Crystal record: W4TiC5 (P-6m2)

This crystal was derived from W4MoC5 (P-6m2; itself made from WC by substitution) by replacing Mo by Ti.

How was it computed?
We optimised the atoms and lattice with plane-wave r2SCAN in our DFT code, keeping the symmetry. We then ran the hybrid HSE06 (our DFT code) on the result. For comparison we relaxed it with PBEsol (our DFT code).

Computing times, on virtual CPUs of a shared AMD EPYC server
Method | k-points | One run
r2SCAN (our DFT code) | 13×13×2 | 2 min on 1 CPU
PBEsol (our DFT code) | 13×13×2 | 74 s on 1 CPU
r2SCAN+SOC (VASP) | 13×13×2 | not given
r2SCAN-L (VASP) | 13×13×2 | not given
HSEsol (our DFT code) | 12×12×2 | 95 s on 8 CPUs
HSE06 (our DFT code) | 12×12×2 | 2 min on 8 CPUs
PBEsol+DMFT (w2dynamics) | 18×18×4 | not given
One run is the wall time to compute the 10-atom cell from scratch, at fixed geometry with those k-points, plus any analysis of its bands, orbitals and charges, which differs between methods. DMFT's k-points and times are for primitive cells, which can have fewer atoms, and one run covers its bands and all the iterations of its loop.

r2SCAN tends to overstate a metal's moments. The formation energy's elemental references include diamond-cubic C. HSE06 tends to make a metal's bands too wide and its moments too large, so a GGA is often nearer to measurement. The spins were started parallel, and another order may lie lower.

What does the calculation predict?
Formation energy (eV/atom): r2SCAN gives −0.250, PBEsol gives −0.244
Spin moment per atom (μB): r2SCAN gives 0.06, HSE06 gives 0.06, PBEsol gives 0.05
Volume per atom (Å³): r2SCAN gives 10.46, PBEsol gives 10.31
Bulk modulus (GPa): PBEsol gives 363

It has no band gap in r2SCAN, and the states at the Fermi level are mainly W d and Ti d. It has none in HSEsol or HSE06 either. Dynamical mean-field theory (PBEsol+DMFT in w2dynamics; U = 3.7 eV and J = 0.57 eV on Ti d) describes the paramagnet at 600 K. Such results depend on U and J. The paramagnet is a Fermi liquid. It has a mass enhancement of 1.1 and no large unscreened d moment.

What is known of its stability?
At 0 K, PBEsol finds no imaginary vibration at the zone centre.

Where are the atoms?
The crystal is hexagonal (P-6m2). Its primitive cell in extended XYZ format, in Å:
10
Lattice="2.9268 0 0 -1.4634 2.5347 0 0 0 14.0998" pbc="T T T"
C 1.463 0.845 11.287
C 1.463 0.845 0
C 1.463 0.845 2.813
C 1.463 0.845 5.596
C 1.463 0.845 8.504
Ti 0 0 7.05
W 0 0 9.84
W 0 0 12.681
W 0 0 1.419
W 0 0 4.26